Relaxed structures: AgCuO

One point defect at a time was put into AgCuO: Ag-on-Cu antisite; Ag vacancy; Cu-on-Ag antisite. The perfect cell has 24 atoms. Its lattice was held, and the atoms relaxed.

A neutral Ag-on-Cu antisite in AgCuO (Cmme), 24-atom cell, relaxed in PBE (VASP):
{"group": "C2/m", "cell": {"a": 8.437, "b": 14.859, "c": 7.387, "beta": 124.82}, "sites": [["Ag", "2c", 0, 0, 0.5], ["Ag", "8j", 0.1232, 0.3755, 0.2502], ["Ag", "8j", 0.133, 0.1264, 0.2467], ["Cu", "2d", 0, 0.5, 0.5], ["Cu", "4e", 0.25, 0.25, 0], ["Cu", "4h", 0, 0.2459, 0.5], ["Cu", "4i", 0.2482, 0, 0.0124], ["O", "4i", 0.0002, 0.5, 0.252], ["O", "4i", 0.0039, 0, 0.2235], ["O", "8j", 0.2463, 0.2469, 0.7498]]}

A neutral Ag vacancy in AgCuO (Cmme), 24-atom cell, relaxed in PBE (VASP):
{"group": "C2/m", "cell": {"a": 8.437, "b": 12.129, "c": 8.543, "beta": 119.59}, "sites": [["Ag", "2a", 0, 0, 0], ["Ag", "4f", 0.25, 0.25, 0.5], ["Ag", "4g", 0, 0.2486, 0], ["Ag", "4i", 0.249, 0.5, 0.4893], ["Cu", "8j", 0.1304, 0.373, 0.7422], ["Cu", "8j", 0.1333, 0.123, 0.7535], ["O", "4i", 0.2405, 0.5, 0.2389], ["O", "4i", 0.249, 0.5, 0.7408], ["O", "8j", 0.0099, 0.249, 0.7516]]}

A neutral Cu-on-Ag antisite in AgCuO (Cmme), 24-atom cell, relaxed in PBE (VASP):
{"group": "C2/m", "cell": {"a": 8.437, "b": 12.129, "c": 8.543, "beta": 119.59}, "sites": [["Ag", "2a", 0, 0, 0], ["Ag", "4f", 0.25, 0.25, 0.5], ["Ag", "4g", 0, 0.253, 0], ["Ag", "4i", 0.2252, 0.5, 0.4729], ["Cu", "2b", 0, 0.5, 0], ["Cu", "8j", 0.1323, 0.3739, 0.7425], ["Cu", "8j", 0.1462, 0.1259, 0.7694], ["O", "4i", 0.2225, 0.5, 0.2148], ["O", "4i", 0.2466, 0, 0.2606], ["O", "8j", 0.0103, 0.2491, 0.7486]]}
